Relaxed structures: Ga6AlP4As3

In Ga6AlP4As3, one Ga atom in 12 (site 6 of 6) was replaced by Zn, In or Sn. All runs used one cell of 28 atoms, in which the atoms and the lattice relaxed.

Ga6AlP4As3 (Imm2), relaxed in r2SCAN+D3(BJ)-ATM:
{"group": "Imm2", "cell": {"a": 3.907, "b": 3.907, "c": 38.684}, "sites": [["Al", "2b", 0, 0.5, 0.9979], ["As", "2a", 0, 0, 0.0351], ["As", "2a", 0, 0, 0.1786], ["As", "2a", 0, 0, 0.3221], ["Ga", "2b", 0, 0.5, 0.1415], ["Ga", "2b", 0, 0.5, 0.285], ["Ga", "2b", 0, 0.5, 0.4284], ["Ga", "2b", 0, 0.5, 0.5723], ["Ga", "2b", 0, 0.5, 0.7157], ["Ga", "2b", 0, 0.5, 0.8592], ["P", "2a", 0, 0, 0.4632], ["P", "2a", 0, 0, 0.6069], ["P", "2a", 0, 0, 0.7504], ["P", "2a", 0, 0, 0.8937]]}

Ga6AlP4As3 (Imm2), relaxed in HISS+SOC:
{"group": "Imm2", "cell": {"a": 3.903, "b": 3.903, "c": 38.672}, "sites": [["Al", "2b", 0, 0.5, 0.0021], ["As", "2a", 0, 0, 0.178], ["As", "2a", 0, 0, 0.3213], ["As", "2a", 0, 0, 0.4648], ["Ga", "2b", 0, 0.5, 0.1409], ["Ga", "2b", 0, 0.5, 0.2843], ["Ga", "2b", 0, 0.5, 0.4277], ["Ga", "2b", 0, 0.5, 0.5717], ["Ga", "2b", 0, 0.5, 0.715], ["Ga", "2b", 0, 0.5, 0.8584], ["P", "2a", 0, 0, 0.0369], ["P", "2a", 0, 0, 0.6063], ["P", "2a", 0, 0, 0.7496], ["P", "2a", 0, 0, 0.893]]}

Zn substituting for Ga (site 6 of 6) in Ga6AlP4As3 (Imm2), 1 in 12, relaxed in r2SCAN:
28
Lattice="3.9113 -3.9237 0 -3.9097 -3.9221 0 1.9548 1.961 -19.4127" pbc="T T T"
Al -1.955 -1.961 -19.295
Al 1.956 -1.962 -19.294
P 0 -1.96 -17.971
P 3.911 -1.963 -17.971
Zn 0.001 -3.923 -16.654
Ga 0 0 -16.654
P 1.955 -3.923 -15.297
P 1.956 0 -15.297
Ga -1.955 -1.961 -13.997
Ga 1.956 -1.962 -13.998
As 0.001 -1.968 -12.509
As 3.911 -1.956 -12.509
Ga 0.001 -3.923 -11.07
Ga 0 0 -11.082
P 1.959 -3.924 -9.718
P 1.953 0 -9.718
Ga -1.955 -1.961 -8.375
Ga 1.956 -1.962 -8.377
As 0 -5.883 -6.93
As 0.001 -1.962 -6.93
Ga 0.001 -3.923 -5.485
Ga 0 0 -5.487
P -1.955 -3.919 -4.144
P 1.956 -3.927 -4.144
Ga -1.955 -1.961 -2.782
Ga 1.956 -1.962 -2.798
As -0.007 -5.884 -1.351
As 0.009 -1.962 -1.351

Zn substituting for Ga (site 6 of 6) in Ga6AlP4As3 (Imm2), 1 in 12, relaxed in PBEsol:
28
Lattice="3.9019 -3.913 0 -3.9002 -3.9112 0 1.9501 1.9556 -19.3888" pbc="T T T"
Al -1.95 -1.956 -19.263
Al 1.951 -1.956 -19.262
P 0 -1.961 -17.937
P 3.902 -1.952 -17.937
Zn 0.001 -3.912 -16.629
Ga 0 0 -16.628
P 1.944 -3.913 -15.287
P 1.958 0 -15.287
Ga -1.95 -1.956 -13.985
Ga 1.951 -1.956 -13.986
As 0.001 -1.962 -12.499
As 3.901 -1.951 -12.499
Ga 0.001 -3.912 -11.057
Ga 0 0 -11.07
P 1.954 -3.913 -9.709
P 1.948 0 -9.709
Ga -1.95 -1.956 -8.369
Ga 1.951 -1.956 -8.371
As 0 -5.867 -6.923
As 0.002 -1.957 -6.923
Ga 0.001 -3.912 -5.477
Ga 0 0 -5.479
P -1.95 -3.908 -4.138
P 1.952 -3.916 -4.138
Ga -1.95 -1.956 -2.779
Ga 1.951 -1.956 -2.796
As -0.007 -5.868 -1.348
As 0.009 -1.956 -1.348

Zn substituting for Ga (site 6 of 6) in Ga6AlP4As3 (Imm2), 1 in 12, relaxed in HSE06:
28
Lattice="3.9212 -3.9339 0 -3.9197 -3.9324 0 1.9599 1.9662 -19.4689" pbc="T T T"
Al -1.96 -1.966 -19.355
Al 1.961 -1.967 -19.354
P 0 -1.958 -18.037
P 3.921 -1.975 -18.037
Zn 0.001 -3.933 -16.711
Ga 0 0 -16.71
P 1.968 -3.934 -15.337
P 1.953 0 -15.337
Ga -1.96 -1.966 -14.038
Ga 1.961 -1.967 -14.038
As 0.001 -1.974 -12.541
As 3.921 -1.96 -12.541
Ga 0.001 -3.933 -11.096
Ga 0 0 -11.111
P 1.964 -3.934 -9.743
P 1.957 0 -9.743
Ga -1.96 -1.966 -8.396
Ga 1.961 -1.967 -8.398
As 0 -5.899 -6.949
As 0.001 -1.968 -6.949
Ga 0.001 -3.933 -5.498
Ga 0 0 -5.5
P -1.96 -3.929 -4.156
P 1.961 -3.937 -4.156
Ga -1.96 -1.966 -2.787
Ga 1.961 -1.967 -2.805
As -0.009 -5.9 -1.356
As 0.01 -1.967 -1.356

In substituting for Ga (site 6 of 6) in Ga6AlP4As3 (Imm2), 1 in 12, relaxed in r2SCAN:
28
Lattice="3.9448 -3.9438 0 -3.9448 -3.9438 0 1.9724 1.9719 -19.514" pbc="T T T"
Al -1.972 -1.972 -19.504
Al 1.972 -1.972 -19.504
P 3.945 -2.073 -18.175
P 0 -1.871 -18.175
In 0 -3.944 -16.727
Ga 0 0 -16.715
P 2.065 -3.944 -15.275
P 1.88 0 -15.275
Ga -1.972 -1.972 -13.946
Ga 1.972 -1.972 -13.946
As 0 -1.992 -12.512
As 3.945 -1.952 -12.512
Ga 0 -3.944 -11.061
Ga 0 0 -11.097
P 1.98 -3.945 -9.742
P 1.965 0.001 -9.742
Ga -1.972 -1.972 -8.401
Ga 1.972 -1.972 -8.405
As -0.002 -5.914 -6.971
As 0.002 -1.974 -6.971
Ga 0 -3.944 -5.536
Ga 0 0 -5.54
P 1.973 -3.951 -4.201
P -1.973 -3.936 -4.201
Ga 1.972 -1.972 -2.882
Ga -1.972 -1.972 -2.844
As -0.022 -5.916 -1.426
As 0.022 -1.972 -1.426

In substituting for Ga (site 6 of 6) in Ga6AlP4As3 (Imm2), 1 in 12, relaxed in PBEsol:
28
Lattice="3.9372 -3.9359 0 -3.9372 -3.936 0 1.9686 1.968 -19.4732" pbc="T T T"
Al -1.969 -1.968 -19.458
Al 1.969 -1.968 -19.458
P 3.937 -2.07 -18.131
P 0 -1.866 -18.131
In 0 -3.936 -16.693
Ga 0 0 -16.676
P 2.059 -3.936 -15.244
P 1.878 0 -15.244
Ga -1.969 -1.968 -13.92
Ga 1.969 -1.968 -13.92
As 0 -1.989 -12.488
As 3.937 -1.947 -12.488
Ga 0 0 -11.075
Ga 0 -3.936 -11.035
P 1.977 -3.937 -9.722
P 1.96 0.001 -9.722
Ga -1.969 -1.968 -8.386
Ga 1.969 -1.968 -8.391
As -0.003 -5.901 -6.957
As 0.003 -1.971 -6.957
Ga 0 -3.936 -5.522
Ga 0 0 -5.527
P -1.97 -3.927 -4.193
P 1.97 -3.945 -4.193
Ga 1.969 -1.968 -2.881
Ga -1.969 -1.968 -2.838
As -0.023 -5.904 -1.424
As 0.023 -1.968 -1.424

In substituting for Ga (site 6 of 6) in Ga6AlP4As3 (Imm2), 1 in 12, relaxed in HSE06:
28
Lattice="3.9522 -3.9515 0 -3.9522 -3.9515 0 1.9761 1.9758 -19.5555" pbc="T T T"
Al -1.976 -1.976 -19.541
Al 1.976 -1.976 -19.541
P 3.952 -2.073 -18.213
P 0 -1.879 -18.213
In 0 -3.952 -16.768
Ga 0 0 -16.755
P 2.064 -3.952 -15.315
P 1.888 0 -15.315
Ga -1.976 -1.976 -13.981
Ga 1.976 -1.976 -13.982
As 0 -1.995 -12.543
As 3.952 -1.957 -12.543
Ga 0 -3.952 -11.088
Ga 0 0 -11.122
P 1.983 -3.952 -9.764
P 1.969 0.001 -9.764
Ga -1.976 -1.976 -8.419
Ga 1.976 -1.976 -8.423
As -0.002 -5.925 -6.984
As 0.002 -1.978 -6.984
Ga 0 -3.952 -5.544
Ga 0 0 -5.548
P 1.977 -3.959 -4.205
P -1.977 -3.944 -4.205
Ga 1.976 -1.976 -2.881
Ga -1.976 -1.976 -2.844
As -0.021 -5.927 -1.422
As 0.021 -1.976 -1.422

In substituting for Ga (site 6 of 6) in Ga6AlP4As3 (Imm2), 1 in 12, relaxed in HISS+SOC:
28
Lattice="3.9256 -3.9245 0 -3.9256 -3.9245 0 1.9628 1.9622 -19.434" pbc="T T T"
Al -1.963 -1.962 -19.421
Al 1.963 -1.962 -19.42
P 3.926 -2.058 -18.092
P 0 -1.866 -18.092
In 0 -3.924 -16.657
Ga 0 0 -16.644
P 2.05 -3.925 -15.215
P 1.876 0 -15.215
Ga -1.963 -1.962 -13.89
Ga 1.963 -1.962 -13.89
As 0 -1.981 -12.463
As 3.925 -1.943 -12.463
Ga 0 0 -11.052
Ga 0 -3.924 -11.019
P 1.969 -3.925 -9.703
P 1.956 0.001 -9.703
Ga -1.963 -1.962 -8.367
Ga 1.963 -1.962 -8.371
As -0.002 -5.885 -6.944
As 0.002 -1.964 -6.944
Ga 0 -3.924 -5.515
Ga 0 0 -5.518
P -1.963 -3.917 -4.185
P 1.963 -3.932 -4.185
Ga 1.963 -1.962 -2.869
Ga -1.963 -1.962 -2.833
As -0.021 -5.887 -1.421
As 0.021 -1.962 -1.421

Sn substituting for Ga (site 6 of 6) in Ga6AlP4As3 (Imm2), 1 in 12, relaxed in r2SCAN (doubtful):
28
Lattice="3.9578 -3.9378 0 -3.9605 -3.9405 0 1.9802 1.9702 -19.5324" pbc="T T T"
P 3.959 -2.071 -18.211
P -0.001 -1.867 -18.211
Ga 0 0 -16.754
Sn -0.001 -3.939 -16.701
P 2.13 -3.939 -15.276
P 1.828 0.001 -15.276
Ga -1.98 -1.97 -13.94
Ga 1.979 -1.969 -13.94
As 0 -1.995 -12.524
As 3.958 -1.943 -12.524
Ga -0.001 -3.939 -11.051
Ga 0 0 -11.098
P 1.988 -3.94 -9.752
P 1.97 0.002 -9.752
Ga -1.98 -1.97 -8.406
Ga 1.979 -1.969 -8.411
As -0.004 -5.905 -6.981
As 0.002 -1.973 -6.981
Ga -0.001 -3.939 -5.538
Ga 0 0 -5.544
P -1.982 -3.933 -4.21
P 1.98 -3.945 -4.21
Ga -1.98 -1.97 -2.865
Ga 1.979 -1.969 -2.892
As -0.017 -5.908 -1.431
As 0.014 -1.97 -1.431
Al -0.001 -3.939 -0.005
Al 0 0 -0.006

Sn substituting for Ga (site 6 of 6) in Ga6AlP4As3 (Imm2), 1 in 12, relaxed in PBEsol:
28
Lattice="3.9442 -3.9348 0 -3.9456 -3.9362 0 1.9728 1.9681 -19.5056" pbc="T T T"
P 3.945 -2.077 -18.177
P -0.001 -1.858 -18.177
Sn -0.001 -3.936 -16.701
Ga 0 0 -16.719
P 2.1 -3.935 -15.255
P 1.844 0 -15.255
Ga -1.973 -1.968 -13.922
Ga 1.972 -1.967 -13.922
As 0 -1.987 -12.506
As 3.944 -1.948 -12.506
Ga 0 0 -11.076
Ga -0.001 -3.936 -11.037
P 1.979 -3.936 -9.737
P 1.965 0.001 -9.737
Ga -1.973 -1.968 -8.398
Ga 1.972 -1.967 -8.403
As -0.004 -5.9 -6.97
As 0.002 -1.971 -6.97
Ga -0.001 -3.936 -5.53
Ga 0 0 -5.536
P -1.974 -3.929 -4.205
P 1.973 -3.942 -4.205
Ga -1.973 -1.968 -2.866
Ga 1.972 -1.967 -2.895
As -0.016 -5.903 -1.43
As 0.015 -1.968 -1.43
Al -0.001 -3.936 -0.003
Al 0 0 -0.004

Sn substituting for Ga (site 6 of 6) in Ga6AlP4As3 (Imm2), 1 in 12, relaxed in r2SCAN+D3(BJ)-ATM:
28
Lattice="3.9417 -3.9233 0 -3.9436 -3.9252 0 1.9718 1.9626 -19.4585" pbc="T T T"
P 3.942 -2.064 -18.14
P 0 -1.859 -18.14
Ga 0 0 -16.689
Sn -0.001 -3.924 -16.64
P 2.118 -3.924 -15.218
P 1.824 0.001 -15.218
Ga -1.972 -1.963 -13.888
Ga 1.971 -1.962 -13.888
As 0 -1.987 -12.477
As 3.942 -1.937 -12.477
Ga 0 0 -11.056
Ga -0.001 -3.924 -11.009
P 1.98 -3.925 -9.715
P 1.962 0.002 -9.715
Ga -1.972 -1.963 -8.375
Ga 1.971 -1.962 -8.38
As -0.004 -5.883 -6.955
As 0.002 -1.966 -6.955
Ga -0.001 -3.924 -5.517
Ga 0 0 -5.523
P -1.974 -3.917 -4.194
P 1.972 -3.931 -4.194
Ga -1.972 -1.963 -2.854
Ga 1.971 -1.962 -2.883
As -0.016 -5.886 -1.426
As 0.015 -1.963 -1.426
Al -0.001 -3.924 -0.005
Al 0 0 -0.005

Sn substituting for Ga (site 6 of 6) in Ga6AlP4As3 (Imm2), 1 in 12, relaxed in HSE06:
28
Lattice="3.9743 -3.9495 0 -3.9724 -3.9476 0 1.9862 1.9738 -19.5338" pbc="T T T"
Al -1.986 -1.974 -19.529
Al 1.987 -1.975 -19.528
P 3.974 -2.064 -18.206
P 0 -1.885 -18.206
Ga 0 0 -16.765
Sn 0.001 -3.949 -16.691
P 2.141 -3.949 -15.294
P 1.833 -0.001 -15.294
Ga -1.986 -1.974 -13.954
Ga 1.987 -1.975 -13.954
As 0.001 -1.999 -12.535
As 3.974 -1.95 -12.535
Ga 0.001 -3.949 -11.059
Ga 0 0 -11.106
P 1.997 -3.95 -9.757
P 1.978 0 -9.757
Ga -1.986 -1.974 -8.409
Ga 1.987 -1.975 -8.413
As -0.001 -5.92 -6.98
As 0.003 -1.977 -6.98
Ga 0.001 -3.949 -5.534
Ga 0 0 -5.54
P 1.988 -3.956 -4.203
P -1.987 -3.942 -4.203
Ga -1.986 -1.974 -2.854
Ga 1.987 -1.975 -2.88
As -0.012 -5.922 -1.42
As 0.014 -1.975 -1.42
